Relaxed structures: IrCo4Ni2

Films of IrCo4Ni2 with (11-20) faces were cut to different thicknesses. Each has the bulk's composition, and bare surfaces. The in-plane lattice was held at the bulk's, and all atoms relaxed.

The (11-20) surface of IrCo4Ni2 (R3m), 3.8 Å film, spin-polarized, relaxed in r2SCAN:
21
Lattice="14.311 0.0062 0 -0.4559 4.3913 0 0 0 15.5333" pbc="T T F"
Ir 14.071 2.216 6.52
Ni 2.045 1.006 6.612
Ni 8.01 1.558 6.636
Co 11.812 3.376 6.641
Co 10.164 0.292 6.665
Co 5.834 2.784 6.673
Co 3.722 4.149 6.667
Ir 0.006 0.007 7.767
Co 6.12 0.56 7.767
Co 12.069 1.165 7.767
Co 3.892 1.986 7.767
Co 9.908 2.53 7.767
Ni 1.782 3.224 7.767
Ni 7.769 3.746 7.767
Co 10.164 0.292 8.869
Ni 2.045 1.006 8.921
Ni 8.01 1.558 8.897
Co 5.834 2.784 8.86
Co 11.812 3.376 8.892
Co 3.722 4.149 8.866
Ir 14.071 2.216 9.014

The (11-20) surface of IrCo4Ni2 (R3m), 3.8 Å film, spin-polarized, relaxed in PBEsol:
21
Lattice="14.1636 0 0 -0.4531 4.3644 0 0 0 15.5333" pbc="T T F"
Ir 13.931 2.179 6.522
Ni 2.015 0.979 6.605
Ni 7.917 1.553 6.634
Co 11.687 3.379 6.631
Co 10.054 0.302 6.655
Co 5.771 2.8 6.658
Co 3.692 4.08 6.657
Co 6.019 0.583 7.767
Co 11.94 1.181 7.767
Co 3.895 1.936 7.767
Co 9.812 2.507 7.767
Ni 1.78 3.159 7.767
Ni 7.692 3.74 7.767
Ir 13.705 4.358 7.767
Co 10.054 0.302 8.878
Ni 2.015 0.979 8.928
Ni 7.917 1.553 8.9
Co 5.771 2.8 8.875
Co 11.687 3.379 8.903
Co 3.692 4.08 8.877
Ir 13.931 2.179 9.011

The (11-20) surface of IrCo4Ni2 (R3m), 5.1 Å film, spin-polarized, relaxed in r2SCAN:
28
Lattice="14.311 0.0062 0 -0.4559 4.3913 0 0 0 16.8" pbc="T T F"
Ir 14.072 2.233 6.43
Ni 2.035 0.956 6.6
Co 10.145 0.329 6.736
Ni 8.017 1.56 6.689
Co 5.84 2.761 6.732
Co 11.81 3.44 6.678
Co 3.722 4.109 6.743
Ni 1.788 3.134 7.639
Ir 0.006 0.022 7.671
Co 6.091 0.593 7.728
Co 12.071 1.268 7.707
Co 3.926 1.895 7.724
Co 9.928 2.534 7.74
Ni 7.762 3.753 7.676
Co 10.156 0.338 9.06
Ni 7.99 1.557 9.124
Ir -0.222 2.218 9.129
Co 5.863 2.788 9.072
Co 11.843 3.464 9.093
Co 3.698 4.091 9.076
Ni 2.016 0.939 9.161
Co 6.068 0.565 10.068
Co 12.038 1.244 10.122
Co 3.95 1.913 10.057
Co 9.917 2.525 10.064
Ni 7.789 3.756 10.111
Ni 1.807 3.151 10.2
Ir 14.3 0.037 10.37

The (11-20) surface of IrCo4Ni2 (R3m), 5.1 Å film, spin-polarized, relaxed in PBEsol:
28
Lattice="14.1636 0 0 -0.4531 4.3644 0 0 0 16.8" pbc="T T F"
Ir 13.908 2.193 6.507
Ni 2.056 0.968 6.599
Co 10.053 0.324 6.729
Ni 7.919 1.557 6.701
Co 5.773 2.799 6.725
Co 11.66 3.408 6.663
Co 3.689 4.031 6.728
Ir 0.013 0.012 7.541
Co 6.01 0.612 7.741
Co 11.95 1.238 7.725
Co 3.902 1.856 7.748
Ni 1.756 3.132 7.719
Ni 7.688 3.735 7.704
Co 9.823 2.504 7.752
Co 10.05 0.322 9.048
Ni 1.982 0.95 9.081
Ni 7.915 1.553 9.096
Co 5.783 2.794 9.059
Co 11.724 3.42 9.075
Co 3.675 4.038 9.052
Ir -0.214 2.194 9.259
Co 5.999 0.617 10.075
Co 11.887 1.226 10.137
Co 3.916 1.849 10.072
Co 9.826 2.506 10.071
Ni 7.692 3.739 10.099
Ni 1.83 3.15 10.201
Ir 14.134 0.011 10.293

The (11-20) surface of IrCo4Ni2 (R3m), 6.3 Å film, spin-polarized, relaxed in r2SCAN:
35
Lattice="14.311 0.0062 0 -0.4559 4.3913 0 0 0 18.0666" pbc="T T F"
Ir 14.073 2.223 6.448
Ni 2.071 0.969 6.619
Co 10.133 0.33 6.726
Ni 7.998 1.561 6.708
Co 5.842 2.797 6.723
Co 11.78 3.426 6.654
Co 3.744 4.089 6.723
Ir -0.002 0.017 7.626
Co 12.065 1.251 7.741
Ni 1.794 3.16 7.701
Co 6.089 0.598 7.787
Co 3.934 1.897 7.769
Co 9.909 2.539 7.772
Ni 7.766 3.757 7.758
Co 10.166 0.308 9.033
Ni 2.051 0.953 9.033
Ni 8.003 1.559 9.033
Ir -0.223 2.215 9.033
Co 5.829 2.809 9.033
Co 11.82 3.459 9.033
Co 3.724 4.03 9.033
Co 6.089 0.598 10.279
Co 12.065 1.251 10.326
Co 3.934 1.897 10.297
Co 9.909 2.539 10.295
Ni 7.766 3.757 10.308
Ir -0.002 0.017 10.44
Ni 1.794 3.16 10.365
Co 10.133 0.33 11.341
Co 5.842 2.797 11.343
Co 3.744 4.089 11.343
Ni 2.071 0.969 11.447
Ni 7.998 1.561 11.359
Co 11.78 3.426 11.413
Ir 14.073 2.223 11.618

The (11-20) surface of IrCo4Ni2 (R3m), 6.3 Å film, spin-polarized, relaxed in PBEsol:
35
Lattice="14.1636 0 0 -0.4531 4.3644 0 0 0 18.0666" pbc="T T F"
Ir 13.919 2.186 6.463
Ni 2.045 0.958 6.627
Co 11.652 3.404 6.648
Co 10.028 0.311 6.723
Ni 7.914 1.558 6.706
Co 5.784 2.802 6.724
Co 3.712 4.058 6.718
Ir 14.154 0.001 7.632
Co 11.926 1.232 7.724
Ni 1.783 3.131 7.716
Co 6.007 0.602 7.783
Co 3.912 1.886 7.773
Co 9.819 2.515 7.785
Ni 7.688 3.739 7.764
Co 10.078 0.324 9.033
Ni 2.022 0.938 9.033
Ni 7.917 1.555 9.033
Ir -0.223 2.181 9.033
Co 5.772 2.8 9.033
Co 11.704 3.426 9.033
Co 3.672 4.02 9.033
Co 6.007 0.602 10.284
Co 11.926 1.232 10.343
Co 3.912 1.886 10.294
Co 9.819 2.515 10.281
Ni 7.688 3.739 10.302
Ir 14.154 0.001 10.435
Ni 1.783 3.131 10.35
Co 10.028 0.311 11.343
Co 5.784 2.802 11.342
Co 3.712 4.058 11.349
Ni 2.045 0.958 11.439
Ni 7.914 1.558 11.361
Co 11.652 3.404 11.419
Ir 13.919 2.186 11.604
